Crystal record: PbTiSe3 (R3m)

This crystal was derived from PbTiS3 (R3m; itself made from Bi2Se3 by substitution) by replacing S by Se.

The geometry is from rev-vdW-DF2 (VASP, 450 eV cutoff) under symmetry constraints.

Computing times, on virtual CPUs of a shared server
Method | k-points | One run
rev-vdW-DF2 (VASP) | 12×12×12 | 2.1 min on 4 CPUs
One run is the wall time to compute the 5-atom cell from scratch, at fixed geometry with those k-points, plus any analysis of its bands, orbitals and charges, which differs between methods.

The density of states is a broadened average over interpolated bands, and can be 20% or more from the value at the Fermi level itself.

The crystal is trigonal (R3m). Its primitive cell in fractional coordinates:
a, b, c = 3.744, 3.744, 10.482 Å; α, β, γ = 90°, 100.29°, 120°
Se 0.038 0.019 0.057
Se 0.5611 0.7805 0.3416
Se 0.4104 0.2052 0.6156
Ti 0.8015 0.4008 0.2023
Pb 0.189 0.5945 0.7835

Formation energy (eV/atom): rev-vdW-DF2 gives −0.774
Volume per atom (Å³): rev-vdW-DF2 gives 24.90
Density of states at E_F (states/eV per atom): rev-vdW-DF2 gives 0.42

It has no band gap in rev-vdW-DF2, and the states at the Fermi level are mainly Ti d and Se p.